Relaxed structures: BaS

One point defect at a time was put into BaS: Ba vacancy; Ba interstitial; Li interstitial. The perfect cell has 32 atoms. Its lattice was held, and the atoms relaxed.

A neutral Ba vacancy in BaS (Fm-3m), 32-atom cell, spin-polarized, relaxed in PBE (VASP):
{"group": "Im-3m", "cell": {"a": 12.852}, "sites": [["Ba", "6b", 0, 0, 0.5], ["Ba", "24h", 0, 0.2482, 0.2482], ["S", "8c", 0.25, 0.25, 0.25], ["S", "12d", 0, 0.25, 0.5], ["S", "12e", 0, 0, 0.263]]}

A neutral Ba interstitial in BaS (Fm-3m), 32-atom cell, spin-polarized, relaxed in PBE (VASP):
{"group": "I-43m", "cell": {"a": 12.852}, "sites": [["Ba", "2a", 0, 0, 0], ["Ba", "8c", 0.1463, 0.1463, 0.1463], ["Ba", "24g", 0.121, 0.121, 0.6254], ["S", "8c", 0.1297, 0.1297, 0.8703], ["S", "24g", 0.1196, 0.3721, 0.6279]]}

A neutral Li interstitial in BaS (Fm-3m), 32-atom cell, spin-polarized, relaxed in PBE (VASP):
{"group": "I-43m", "cell": {"a": 12.852}, "sites": [["Ba", "8c", 0.1366, 0.1366, 0.1366], ["Ba", "24g", 0.1219, 0.1219, 0.6273], ["Li", "2a", 0, 0, 0], ["S", "8c", 0.1143, 0.1143, 0.8857], ["S", "24g", 0.1203, 0.372, 0.628]]}
